Relaxed structures: Cd5ZnSeTe5

In Cd5ZnSeTe5, one Te atom in 15 (site 4 of 5) was replaced by As, Br or Sb. All runs used one cell of 36 atoms, in which the atoms and the lattice relaxed.

Cd5ZnSeTe5 (P3m1), relaxed in r2SCAN (VASP):
{"group": "P3m1", "cell": {"a": 4.527, "c": 22.341}, "sites": [["Cd", "1b", "1/3", "2/3", 0.1548], ["Cd", "1b", "1/3", "2/3", 0.501], ["Cd", "1b", "1/3", "2/3", 0.8475], ["Cd", "1c", "2/3", "1/3", 0.328], ["Cd", "1c", "2/3", "1/3", 0.674], ["Se", "1c", "2/3", "1/3", 0.8818], ["Te", "1b", "1/3", "2/3", 0.0278], ["Te", "1b", "1/3", "2/3", 0.3743], ["Te", "1b", "1/3", "2/3", 0.7203], ["Te", "1c", "2/3", "1/3", 0.2013], ["Te", "1c", "2/3", "1/3", 0.5473], ["Zn", "1c", "2/3", "1/3", 0.9921]]}

Cd5ZnSeTe5 (P3m1), relaxed in PBEsol (VASP):
{"group": "P3m1", "cell": {"a": 4.486, "c": 22.13}, "sites": [["Cd", "1b", "1/3", "2/3", 0.1549], ["Cd", "1b", "1/3", "2/3", 0.5009], ["Cd", "1b", "1/3", "2/3", 0.8473], ["Cd", "1c", "2/3", "1/3", 0.328], ["Cd", "1c", "2/3", "1/3", 0.6738], ["Se", "1c", "2/3", "1/3", 0.8816], ["Te", "1b", "1/3", "2/3", 0.0279], ["Te", "1b", "1/3", "2/3", 0.3743], ["Te", "1b", "1/3", "2/3", 0.7201], ["Te", "1c", "2/3", "1/3", 0.2014], ["Te", "1c", "2/3", "1/3", 0.5472], ["Zn", "1c", "2/3", "1/3", 0.9925]]}

As substituting for Te (site 4 of 5) in Cd5ZnSeTe5 (P3m1), 1 in 15, relaxed in r2SCAN (VASP):
{"group": "P31m", "cell": {"a": 7.776, "c": 22.369}, "sites": [["As", "1a", 0, 0, 0.7991], ["Cd", "1a", 0, 0, 0.3258], ["Cd", "1a", 0, 0, 0.684], ["Cd", "2b", "1/3", "2/3", 0.3269], ["Cd", "2b", "1/3", "2/3", 0.674], ["Cd", "3c", 0, 0.6662, 0.151], ["Cd", "3c", 0, 0.6677, 0.5017], ["Cd", "3c", 0, 0.6904, 0.8422], ["Se", "1a", 0, 0, 0.1173], ["Se", "2b", "1/3", "2/3", 0.1165], ["Te", "1a", 0, 0, 0.4521], ["Te", "2b", "1/3", "2/3", 0.4532], ["Te", "2b", "1/3", "2/3", 0.7998], ["Te", "3c", 0, 0.666, 0.2788], ["Te", "3c", 0, 0.6671, 0.97], ["Te", "3c", 0, 0.672, 0.6271], ["Zn", "1a", 0, 0, 0.0066], ["Zn", "2b", "1/3", "2/3", 0.0057]]}

As substituting for Te (site 4 of 5) in Cd5ZnSeTe5 (P3m1), 1 in 15, relaxed in PBEsol (VASP):
{"group": "P31m", "cell": {"a": 7.702, "c": 22.183}, "sites": [["As", "1a", 0, 0, 0.7992], ["Cd", "1a", 0, 0, 0.3261], ["Cd", "1a", 0, 0, 0.6838], ["Cd", "2b", "1/3", "2/3", 0.3272], ["Cd", "2b", "1/3", "2/3", 0.6741], ["Cd", "3c", 0, 0.666, 0.1512], ["Cd", "3c", 0, 0.6677, 0.502], ["Cd", "3c", 0, 0.6895, 0.8421], ["Se", "1a", 0, 0, 0.1175], ["Se", "2b", "1/3", "2/3", 0.1164], ["Te", "1a", 0, 0, 0.4522], ["Te", "2b", "1/3", "2/3", 0.4533], ["Te", "2b", "1/3", "2/3", 0.7999], ["Te", "3c", 0, 0.6659, 0.2789], ["Te", "3c", 0, 0.6672, 0.9697], ["Te", "3c", 0, 0.6722, 0.6271], ["Zn", "1a", 0, 0, 0.0064], ["Zn", "2b", "1/3", "2/3", 0.005]]}

Br substituting for Te (site 4 of 5) in Cd5ZnSeTe5 (P3m1), 1 in 15, relaxed in r2SCAN (VASP):
{"group": "P31m", "cell": {"a": 7.868, "c": 22.306}, "sites": [["Br", "1a", 0, 0, 0.2007], ["Cd", "1a", 0, 0, 0.3317], ["Cd", "1a", 0, 0, 0.6752], ["Cd", "2b", "1/3", "2/3", 0.329], ["Cd", "2b", "1/3", "2/3", 0.6752], ["Cd", "3c", 0, 0.3333, 0.8486], ["Cd", "3c", 0, 0.3335, 0.5024], ["Cd", "3c", 0, 0.3414, 0.1521], ["Se", "1a", 0, 0, 0.8809], ["Se", "2b", "1/3", "2/3", 0.881], ["Te", "1a", 0, 0, 0.5472], ["Te", "2b", "1/3", "2/3", 0.2017], ["Te", "2b", "1/3", "2/3", 0.5474], ["Te", "3c", 0, 0.3321, 0.0266], ["Te", "3c", 0, 0.3334, 0.7204], ["Te", "3c", 0, 0.3344, 0.3741], ["Zn", "1a", 0, 0, 0.991], ["Zn", "2b", "1/3", "2/3", 0.9912]]}

Br substituting for Te (site 4 of 5) in Cd5ZnSeTe5 (P3m1), 1 in 15, relaxed in PBEsol (VASP):
{"group": "P31m", "cell": {"a": 7.795, "c": 22.082}, "sites": [["Br", "1a", 0, 0, 0.2009], ["Cd", "1a", 0, 0, 0.3313], ["Cd", "1a", 0, 0, 0.6751], ["Cd", "2b", "1/3", "2/3", 0.3288], ["Cd", "2b", "1/3", "2/3", 0.6748], ["Cd", "3c", 0, 0.3333, 0.5021], ["Cd", "3c", 0, 0.3336, 0.8484], ["Cd", "3c", 0, 0.34, 0.1525], ["Se", "1a", 0, 0, 0.8806], ["Se", "2b", "1/3", "2/3", 0.8811], ["Te", "1a", 0, 0, 0.5472], ["Te", "2b", "1/3", "2/3", 0.2017], ["Te", "2b", "1/3", "2/3", 0.5471], ["Te", "3c", 0, 0.332, 0.0269], ["Te", "3c", 0, 0.3335, 0.7202], ["Te", "3c", 0, 0.3345, 0.374], ["Zn", "1a", 0, 0, 0.9915], ["Zn", "2b", "1/3", "2/3", 0.9922]]}

Sb substituting for Te (site 4 of 5) in Cd5ZnSeTe5 (P3m1), 1 in 15, spin-polarized, relaxed in r2SCAN (VASP):
{"group": "P31m", "cell": {"a": 7.81, "c": 22.462}, "sites": [["Cd", "1a", 0, 0, 0.3256], ["Cd", "1a", 0, 0, 0.6733], ["Cd", "2b", "1/3", "2/3", 0.3281], ["Cd", "2b", "1/3", "2/3", 0.6744], ["Cd", "3c", 0, 0.3248, 0.1538], ["Cd", "3c", 0, 0.3326, 0.8471], ["Cd", "3c", 0, 0.3344, 0.5012], ["Sb", "1a", 0, 0, 0.2033], ["Se", "1a", 0, 0, 0.8823], ["Se", "2b", "1/3", "2/3", 0.8813], ["Te", "1a", 0, 0, 0.5475], ["Te", "2b", "1/3", "2/3", 0.2014], ["Te", "2b", "1/3", "2/3", 0.5485], ["Te", "3c", 0, 0.3327, 0.7207], ["Te", "3c", 0, 0.3328, 0.3755], ["Te", "3c", 0, 0.3346, 0.0274], ["Zn", "1a", 0, 0, 0.9921], ["Zn", "2b", "1/3", "2/3", 0.9908]]}

Sb substituting for Te (site 4 of 5) in Cd5ZnSeTe5 (P3m1), 1 in 15, spin-polarized, relaxed in PBEsol (VASP):
{"group": "P31m", "cell": {"a": 7.735, "c": 22.253}, "sites": [["Cd", "1a", 0, 0, 0.3271], ["Cd", "1a", 0, 0, 0.6744], ["Cd", "2b", "1/3", "2/3", 0.3258], ["Cd", "2b", "1/3", "2/3", 0.6724], ["Cd", "3c", 0, 0.6653, 0.4993], ["Cd", "3c", 0, 0.6671, 0.1528], ["Cd", "3c", 0, 0.675, 0.8457], ["Sb", "1a", 0, 0, 0.7968], ["Se", "1a", 0, 0, 0.1179], ["Se", "2b", "1/3", "2/3", 0.1185], ["Te", "1a", 0, 0, 0.4528], ["Te", "2b", "1/3", "2/3", 0.4516], ["Te", "2b", "1/3", "2/3", 0.7987], ["Te", "3c", 0, 0.6656, 0.9723], ["Te", "3c", 0, 0.6671, 0.6248], ["Te", "3c", 0, 0.6675, 0.2794], ["Zn", "1a", 0, 0, 0.0075], ["Zn", "2b", "1/3", "2/3", 0.0081]]}
